Relaxed structures: MgCrGaS4

In MgCrGaS4, one S atom in 16 (next to 1 Cr, 2 Ga and 1 Mg) was replaced by As, Br or Sb. All runs used one cell of 28 atoms, in which the atoms and the lattice relaxed.

MgCrGaS4 (Imma), spin-polarized, relaxed in HSEsol:
{"group": "Imma", "cell": {"a": 7.157, "b": 7.168, "c": 10.194}, "sites": [["Cr", "4a", 0, 0, 0], ["Ga", "4d", 0.25, 0.25, 0.75], ["Mg", "4e", 0, 0.25, 0.3737], ["S", "8h", 0, 0.0216, 0.7651], ["S", "8i", 0.2239, 0.25, 0.9894]]}

MgCrGaS4 (Imma), spin-polarized, relaxed in HSE06:
{"group": "Imma", "cell": {"a": 7.215, "b": 7.226, "c": 10.271}, "sites": [["Cr", "4a", 0, 0, 0], ["Ga", "4d", 0.25, 0.25, 0.75], ["Mg", "4e", 0, 0.25, 0.3737], ["S", "8h", 0, 0.0216, 0.7647], ["S", "8i", 0.2244, 0.25, 0.9895]]}

As substituting for S (next to 1 Cr, 2 Ga and 1 Mg) in MgCrGaS4 (Imma), 1 in 16, spin-polarized, relaxed in r2SCAN:
28
Lattice="0 -7.2279 0.0085 7.1776 0 0 0 -0.0117 10.4556" pbc="T T T"
S 1.626 -1.78 0.099
S 5.551 -1.78 0.099
Mg 3.589 -5.437 1.307
As 0 -3.546 2.42
S 0 -0.1 2.411
Ga 1.801 -1.768 2.619
Ga 5.376 -1.768 2.619
S 3.589 -3.508 2.801
S 3.589 -0.157 2.792
Mg 0 -5.526 4.042
S 1.976 -1.802 5.131
S 5.202 -1.802 5.131
Cr 3.589 -3.615 5.241
Cr 3.589 -0.012 5.264
S 1.987 -5.438 5.387
S 5.19 -5.438 5.387
Mg 0 -1.82 6.557
S 3.589 -7.09 7.688
S 3.589 -3.758 7.668
Ga 1.796 -5.43 7.854
Ga 5.382 -5.43 7.854
S 0 -7.099 8.022
S 0 -3.785 7.955
Mg 3.589 -1.814 9.117
S 1.626 -5.418 10.319
S 5.551 -5.418 10.319
Cr 0 -7.228 10.449
Cr 0 -3.601 10.4

As substituting for S (next to 1 Cr, 2 Ga and 1 Mg) in MgCrGaS4 (Imma), 1 in 16, spin-polarized, relaxed in PBEsol:
28
Lattice="0 -7.1415 0.0185 7.1481 0 0 0 -0.026 10.3924" pbc="T T T"
S 1.596 -1.746 0.082
S 5.552 -1.746 0.082
Mg 3.574 -5.383 1.314
S 0 -0.088 2.344
As 0 -3.498 2.382
Ga 1.8 -1.768 2.6
Ga 5.348 -1.768 2.6
S 3.574 -3.503 2.849
S 3.574 -0.169 2.807
Mg 0 -5.464 4.019
S 1.993 -1.797 5.118
S 5.155 -1.797 5.118
Cr 3.574 -3.579 5.199
Cr 3.574 -0.023 5.229
S 2.001 -5.382 5.353
S 5.148 -5.382 5.353
Mg 0 -1.801 6.519
S 3.574 -7.024 7.621
S 3.574 -3.724 7.593
Ga 1.789 -5.373 7.816
Ga 5.359 -5.373 7.816
S 0 -7.02 8.014
S 0 -3.731 7.951
Mg 3.574 -1.807 9.058
S 1.596 -5.356 10.276
S 5.552 -5.356 10.276
Cr 0 -7.151 10.406
Cr 0 -3.561 10.35

Br substituting for S (next to 1 Cr, 2 Ga and 1 Mg) in MgCrGaS4 (Imma), 1 in 16, spin-polarized, relaxed in r2SCAN:
28
Lattice="0 -7.2864 -0.0237 7.3225 0 0 0 0.0342 10.2617" pbc="T T T"
S 1.641 -1.849 0.145
S 5.681 -1.849 0.145
Mg 3.661 -5.317 1.165
S 0 -0.23 2.428
Ga 1.978 -1.629 2.539
Ga 5.344 -1.629 2.539
Br 0 -3.725 2.577
S 3.661 -7.251 2.674
S 3.661 -3.396 2.679
Mg 0 -5.756 4.059
S 2.023 -1.767 4.978
S 5.3 -1.767 4.978
Cr 3.661 -7.245 5.142
Cr 3.661 -3.588 5.12
S 2.055 -5.445 5.242
S 5.268 -5.445 5.242
Mg 0 -1.811 6.362
S 3.661 -7.121 7.557
S 3.661 -3.765 7.553
Ga 1.834 -5.45 7.67
Ga 5.488 -5.45 7.67
S 0 -3.8 7.726
S 0 -7.132 7.779
Mg 3.661 -1.806 8.995
S 1.632 -5.458 10.103
S 5.691 -5.458 10.103
Cr 0 -3.646 10.166
Cr 0 0.005 10.234

Br substituting for S (next to 1 Cr, 2 Ga and 1 Mg) in MgCrGaS4 (Imma), 1 in 16, spin-polarized, relaxed in PBEsol:
28
Lattice="0 -7.1752 -0.0261 7.2315 0 0 0 0.037 10.2548" pbc="T T T"
S 1.591 -1.831 0.12
S 5.64 -1.831 0.12
Mg 3.616 -5.239 1.19
S 0 -0.196 2.339
Br 0 -3.676 2.454
Ga 1.947 -1.616 2.535
Ga 5.285 -1.616 2.535
S 3.616 -7.118 2.731
S 3.616 -3.381 2.75
Mg 0 -5.672 4.009
S 2.016 -1.743 4.987
S 5.215 -1.743 4.987
Cr 3.616 -7.131 5.128
Cr 3.616 -3.527 5.112
S 2.038 -5.34 5.238
S 5.193 -5.34 5.238
Mg 0 -1.772 6.401
S 3.616 -7.034 7.486
S 3.616 -3.687 7.481
Ga 1.822 -5.367 7.669
Ga 5.41 -5.367 7.669
S 0 -7.024 7.841
S 0 -3.698 7.849
Mg 3.616 -1.781 8.968
S 1.59 -5.375 10.098
S 5.641 -5.375 10.098
Cr 0 -3.595 10.169
Cr 0 0.002 10.229

Br substituting for S (next to 1 Cr, 2 Ga and 1 Mg) in MgCrGaS4 (Imma), 1 in 16, spin-polarized, relaxed in HSEsol:
28
Lattice="0 -7.2152 -0.0373 7.2497 0 0 0 0.053 10.2366" pbc="T T T"
S 1.635 -1.796 0.18
S 5.615 -1.796 0.18
Mg 3.625 -5.281 1.139
S 0 -0.2 2.425
Ga 1.95 -1.618 2.524
Ga 5.299 -1.618 2.524
S 3.625 -7.182 2.678
Br 0 -3.587 2.732
S 3.625 -3.359 2.676
Mg 0 -5.662 4.058
S 2.023 -1.743 4.955
S 5.227 -1.743 4.955
Cr 3.625 -7.174 5.107
Cr 3.625 -3.556 5.098
S 2.065 -5.403 5.213
S 5.184 -5.403 5.213
Mg 0 -1.81 6.324
S 3.625 -7.026 7.505
S 0 -3.85 7.517
S 3.625 -3.706 7.506
Ga 1.808 -5.389 7.648
Ga 5.441 -5.389 7.648
S 0 -7.097 7.778
Mg 3.625 -1.758 8.987
S 1.622 -5.39 10.048
S 5.628 -5.39 10.048
Cr 0 -3.551 10.1
Cr 0 0.043 10.222

Br substituting for S (next to 1 Cr, 2 Ga and 1 Mg) in MgCrGaS4 (Imma), 1 in 16, spin-polarized, relaxed in HSE06:
28
Lattice="0 -7.278 -0.034 7.3085 0 0 0 0.0484 10.3191" pbc="T T T"
S 1.654 -1.806 0.182
S 5.655 -1.806 0.182
Mg 3.654 -5.332 1.149
Ga 1.97 -1.629 2.546
Ga 5.338 -1.629 2.546
S 0 -0.206 2.451
S 3.654 -7.245 2.701
S 3.654 -3.389 2.694
Br 0 -3.631 2.759
Mg 0 -5.711 4.092
S 2.037 -1.762 4.995
S 5.272 -1.762 4.995
Cr 3.654 -3.591 5.14
Cr 3.654 -7.24 5.156
S 2.078 -5.457 5.261
S 5.231 -5.457 5.261
Mg 0 -1.831 6.375
S 3.654 -7.091 7.573
S 0 -3.886 7.573
S 3.654 -3.74 7.571
Ga 1.822 -5.438 7.714
Ga 5.486 -5.438 7.714
S 0 -7.164 7.841
Mg 3.654 -1.774 9.057
S 1.641 -5.441 10.129
S 5.668 -5.441 10.129
Cr 0 -3.584 10.186
Cr 0 0.04 10.304

Sb substituting for S (next to 1 Cr, 2 Ga and 1 Mg) in MgCrGaS4 (Imma), 1 in 16, spin-polarized, relaxed in r2SCAN:
28
Lattice="0 -7.2558 0.0086 7.2135 0 0 0 -0.0115 10.5214" pbc="T T T"
S 1.629 -1.779 0.082
S 5.584 -1.779 0.082
Mg 3.607 -5.422 1.289
S 0 -0.095 2.396
Sb 0 -3.671 2.515
Ga 1.849 -1.72 2.612
Ga 5.364 -1.72 2.612
S 3.607 -3.501 2.817
S 3.607 -0.112 2.811
Mg 0 -5.787 4.234
S 1.995 -1.781 5.176
S 5.219 -1.781 5.176
Cr 3.607 -7.257 5.336
Cr 3.607 -3.6 5.279
S 2.021 -5.453 5.448
S 5.192 -5.453 5.448
Mg 0 -1.838 6.595
S 3.607 -7.116 7.746
S 3.607 -3.761 7.713
Ga 1.816 -5.452 7.903
Ga 5.398 -5.452 7.903
S 0 -3.817 7.959
S 0 -7.126 8.058
Mg 3.607 -1.818 9.173
S 1.634 -5.431 10.355
S 5.58 -5.431 10.355
Cr 0 -3.607 10.387
Cr 0 -7.25 10.487

Sb substituting for S (next to 1 Cr, 2 Ga and 1 Mg) in MgCrGaS4 (Imma), 1 in 16, spin-polarized, relaxed in PBEsol:
28
Lattice="0 -7.1548 0.0094 7.16 0 0 0 -0.0126 10.4865" pbc="T T T"
S 1.596 -1.754 0.086
S 5.564 -1.754 0.086
Mg 3.58 -5.343 1.288
S 0 -0.075 2.338
Sb 0 -3.652 2.476
Ga 1.842 -1.701 2.608
Ga 5.318 -1.701 2.608
S 3.58 -0.091 2.839
S 3.58 -3.474 2.856
Mg 0 -5.742 4.237
S 1.995 -1.755 5.15
S 5.165 -1.755 5.15
Cr 3.58 -7.152 5.309
Cr 3.58 -3.547 5.253
S 2.025 -5.369 5.428
S 5.135 -5.369 5.428
Mg 0 -1.808 6.568
S 3.58 -3.697 7.649
S 3.58 -7.036 7.682
Ga 1.806 -5.379 7.877
Ga 5.353 -5.379 7.877
S 0 -3.75 7.967
S 0 -7.035 8.071
Mg 3.58 -1.798 9.146
S 1.602 -5.349 10.326
S 5.558 -5.349 10.326
Cr 0 -3.549 10.343
Cr 0 -7.148 10.462
